Relaxed structures: Mo6C5

In Mo6C5, one C atom in 15 (site 2 of 3) was replaced by B or P. All runs used one cell of 33 atoms, in which the atoms and the lattice relaxed.

B substituting for C (site 2 of 3) in Mo6C5 (C2/m), 1 in 15, relaxed in r2SCAN:
33
Lattice="0.8813 -4.6845 4.9957 0.8813 4.6845 4.9957 -7.177 0 4.9963" pbc="T T T"
C -0.902 -1.483 2.498
C -3.578 -0.012 2.51
C -0.902 1.474 2.498
Mo 0.163 -0.005 3.639
Mo -0.074 -2.977 3.689
Mo -0.071 2.968 3.679
B -4.491 -1.555 4.996
C 0.877 -1.562 4.998
C 0.877 1.555 4.994
C -1.801 3.122 4.994
Mo -3.507 -2.983 6.328
Mo -0.853 -1.717 6.313
Mo -0.85 1.707 6.302
Mo -3.537 2.972 6.304
Mo -3.769 0.023 6.373
C -2.712 -1.475 7.496
C -5.403 -0.012 7.482
C -0.021 -0.006 7.494
C -2.708 1.495 7.512
Mo -4.331 -4.661 8.615
Mo -1.641 0.004 8.617
Mo -1.87 -2.97 8.685
Mo -4.563 -1.713 8.684
Mo -4.593 1.701 8.66
Mo -1.852 2.969 8.679
C -3.61 -3.117 9.992
C -0.919 1.555 9.994
Mo -5.349 -2.97 11.299
Mo -0.205 -0.005 11.348
Mo -5.368 2.969 11.304
Mo -5.578 0.004 11.366
C -4.507 -1.475 12.488
C -4.511 1.495 12.472

B substituting for C (site 2 of 3) in Mo6C5 (C2/m), 1 in 15, relaxed in PBEsol:
33
Lattice="0.8786 -4.625 4.9692 0.8786 4.625 4.9692 -7.1058 0 4.961" pbc="T T T"
C -0.891 -1.472 2.483
C -3.544 -0.015 2.496
C -0.891 1.47 2.483
Mo 0.141 -0.001 3.648
Mo -0.061 -2.968 3.676
Mo -0.056 2.962 3.67
C -1.781 -3.086 4.968
B -4.444 -1.539 4.964
C 0.877 -1.544 4.971
C 0.877 1.539 4.967
C -1.781 3.081 4.965
Mo -3.48 -2.983 6.286
Mo -0.848 -1.663 6.266
Mo -3.691 0.028 6.312
Mo -0.844 1.657 6.259
Mo -3.508 2.964 6.26
C -5.344 -0.015 7.432
C -2.676 -1.471 7.452
C -0.013 -0.005 7.452
C -2.671 1.489 7.468
Mo -4.319 -4.597 8.585
Mo -1.836 -2.966 8.645
Mo -4.502 -1.661 8.637
Mo -1.641 0.002 8.601
Mo -4.53 1.642 8.611
Mo -1.808 2.965 8.634
C -3.566 -3.081 9.933
Mo -5.295 -2.966 11.221
Mo -5.323 2.965 11.231
Mo -5.491 0.002 11.265
Mo -0.167 -0.001 11.257
C -4.456 -1.471 12.414
C -4.46 1.489 12.397

P substituting for C (site 2 of 3) in Mo6C5 (C2/m), 1 in 15, relaxed in r2SCAN:
33
Lattice="0.8966 -4.7047 5.0705 0.8966 4.7047 5.0705 -7.2587 0 5.0636" pbc="T T T"
C -0.911 -1.454 2.534
C -0.911 1.47 2.534
Mo 0.211 0.049 3.675
Mo -0.117 2.956 3.732
Mo -0.092 -2.938 3.757
C 0.877 1.558 5.023
C -1.803 -3.147 5.116
P -4.54 -1.477 5.066
C -4.54 1.514 5.066
C -1.835 3.128 5.071
Mo -0.808 -1.748 6.406
Mo -0.834 1.767 6.382
Mo -3.578 2.96 6.422
Mo -1.136 -4.656 6.464
Mo -3.514 -3.045 6.527
Mo -3.666 0.098 6.674
C -5.467 -0.067 7.548
C -0.014 0.008 7.605
C -2.693 -1.48 7.657
C -2.65 1.55 7.668
C -2.717 4.637 7.655
Mo -4.669 1.66 8.675
Mo -1.949 -3.017 8.849
Mo -4.606 -1.744 8.78
Mo -1.546 -0.029 8.819
Mo -1.715 2.95 8.785
C -6.349 -1.577 10.132
Mo -5.338 -3.017 11.424
Mo -5.741 -0.029 11.454
Mo -5.572 2.95 11.488
C -4.594 -1.48 12.615
C -4.637 1.55 12.604
Mo -3.621 0.098 13.599

P substituting for C (site 2 of 3) in Mo6C5 (C2/m), 1 in 15, relaxed in PBEsol:
33
Lattice="0.8993 -4.6423 5.034 0.8993 4.6423 5.034 -7.1814 0 5.0097" pbc="T T T"
C -0.897 -1.437 2.513
C -0.897 1.452 2.513
Mo -0.068 -2.946 3.722
Mo 0.188 0.032 3.713
Mo -0.082 2.952 3.71
P -4.488 -1.437 5.018
C -4.488 1.457 5.018
C 0.886 1.545 5.004
C -1.804 3.076 5.021
C -1.781 -3.097 5.056
Mo -0.813 -1.69 6.35
Mo -0.827 1.697 6.338
Mo -3.523 2.944 6.35
Mo -3.471 -3.034 6.444
Mo -3.598 0.099 6.598
C -5.407 -0.062 7.496
C 0.002 -0.001 7.547
C -2.659 -1.483 7.59
C -2.622 1.555 7.627
C -2.669 4.581 7.574
Mo -4.606 1.608 8.626
Mo -4.554 -1.699 8.72
Mo -1.564 -0.012 8.748
Mo -1.662 2.972 8.72
Mo -1.879 -3.014 8.777
C -6.273 -1.566 10.048
Mo -5.298 -3.014 11.327
Mo -5.614 -0.012 11.356
Mo -0.183 0.032 11.381
Mo -5.516 2.972 11.384
C -4.519 -1.483 12.514
C -4.555 1.555 12.477
Mo -3.579 0.099 13.506
